Hf2CuIn (P4/mmm)

The starting structure is a calculated one from the Alexandria database (agm001130398).

Method
r2SCAN: meta-GGA DFT (our DFT code), gave the structure
HSE06: hybrid DFT (our DFT code), relaxed for itself

Computing times, on virtual CPUs of a shared AMD EPYC server
Method | k-points | One run
r2SCAN (our DFT code) | 13×13×5 | 37 s on 1 CPU
rSCAN (VASP) | 13×13×5 | not given
r2SCAN-L (VASP) | 13×13×5 | not given
HSE06 (our DFT code) | 11×11×4 | 42 s on 4 CPUs
HISS (our DFT code) | 11×11×4 | 45 s on 4 CPUs
One run is the wall time to compute the 4-atom cell from scratch, at fixed geometry with those k-points, plus any analysis of its bands, orbitals and charges, which differs between methods.

The plasma energy is the unscreened one, from the bands' slopes on the Fermi surface, which was sampled on a fine grid of its own, and not on the k-mesh. It is not the plasmon's energy, which is shifted by transitions between bands. Among metals that have been measured, Drude fits to optical data mostly come within 10% of such values for simple and noble metals. They are up to about 40% lower for transition metals and their compounds, and lower still for strongly correlated ones. The mean over directions is a root mean square. Spin-orbit coupling can matter with Hf: in tests on metals with 5d elements, it lowered the plasma energy by 5% typically and 17% at most. The resistivity is only the part that phonons cause in a perfect, ordered crystal, by the Boltzmann equation with harmonic phonons and no thermal expansion. In tests, half of 74 compounds measured 1.1 to 2 times r2SCAN's value, or 1.2 to 2.1 times PBEsol's, in part from their defects. A quarter measured more, carbides often several times as much, and a few about a third less than was computed. Spin-orbit coupling is left out, and can matter with Hf: in tests with Ta, W, Re, Ir and Pt, leaving it out put the resistivity 4 to 36% low. The mean over directions is the inverse of the mean conductivity, and is near a polycrystal's value. HSE06 tends to make a metal's bands too wide and its moments too large, so a GGA is often nearer to measurement.

Structure
The crystal is tetragonal (P4/mmm). Its primitive cell in POSCAR format:
Hf2CuIn
1.0
3.0972 0 0
0 3.0972 0
0 0 7.8903
Cu In Hf
1 1 2
Direct
0.5 0.5 0
0.5 0.5 0.5
0 0 0.22
0 0 0.78

Properties
Property | r2SCAN | HSE06
Formation energy (eV/atom) | −0.159 | −0.117
Volume per atom (Å³) | 18.92 | 19.26
Resistivity from phonons at 300 K (mean over directions), in μΩ cm | 60.9 | n/a
Drude plasma energy (mean over directions), in eV | 3.62 | n/a

It has no band gap in r2SCAN, and the states at the Fermi level are mainly Hf d. It has none in HSE06 or HISS either. PBEsol in our DFT code disagrees on the resistivity from phonons at 300 K (mean over directions), giving 41.7 μΩ cm.

Stability
At 0 K, r2SCAN finds no imaginary vibration in a supercell of 128 atoms.